Crystal record: HfTa3Cr4 (P4/mmm)

This crystal was modelled from HfTa3Mo4 (P4/mmm) by replacing Mo by Cr.

We optimised the atoms and lattice with plane-wave r2SCAN in VASP, keeping the symmetry. For comparison we relaxed it with PBEsol (VASP) and the machine-learned potential PET-OMat-S.

Computing times, on virtual CPUs of a shared AMD EPYC server
Method | k-points | One run
r2SCAN (VASP) | 8×8×6 | not given
PBEsol (VASP) | 8×8×6 | not given
TPSS (VASP) | 8×8×6 | not given
PET-OMat-S | n/a | under 1 s on 1 CPU
PBEsol+DMFT (w2dynamics) | 8×8×6 | 6.8 min on 8 CPUs
One run is the wall time to compute the 8-atom cell from scratch, at fixed geometry with those k-points, plus any analysis of its bands, orbitals and charges, which differs between methods. DMFT's k-points and times are for primitive cells, which can have fewer atoms, and one run covers its bands and all the iterations of its loop.

The properties listed below are for a state with no moment on Cr. The density of states is a broadened average over interpolated bands, and can be 20% or more from the value at the Fermi level itself. A review of the runs doubts the formation energy from r2SCAN (VASP), as the reference from which the result counts may be unsound.

data_HfTa3Cr4
_symmetry_space_group_name_H-M 'P4/mmm'
_symmetry_Int_Tables_number 123
_cell_length_a 4.392
_cell_length_b 4.392
_cell_length_c 6.211
_cell_angle_alpha 90
_cell_angle_beta 90
_cell_angle_gamma 90
loop_
_atom_site_label
_atom_site_fract_x
_atom_site_fract_y
_atom_site_fract_z
Cr1 0 0.5 0.2561
Hf1 0 0 0
Ta1 0 0 0.5
Ta2 0.5 0.5 0
Ta3 0.5 0.5 0.5

Formation energy (eV/atom): r2SCAN gives 0.193, PBEsol gives 0.049, PET-OMat-S gives 0.039
Volume per atom (Å³): r2SCAN gives 14.98, PBEsol gives 14.67, PET-OMat-S gives 15.34
Bulk modulus (GPa): PET-OMat-S gives 179
Density of states at E_F (states/eV per atom): r2SCAN gives 1.33, PBEsol gives 1.28

It has no band gap in r2SCAN, and the states at the Fermi level are mainly Cr d. Dynamical mean-field theory (PBEsol+DMFT in w2dynamics; U = 4.5 eV and J = 0.7 eV on Cr d) describes the paramagnet at 600 K. Such results depend on U and J. The paramagnet is a Fermi liquid. It has a mass enhancement of 1.4 and no large unscreened d moment.

At 0 K, PET-OMat-S finds no imaginary vibration in a supercell of 64 atoms. In r2SCAN it is unstable against its elements.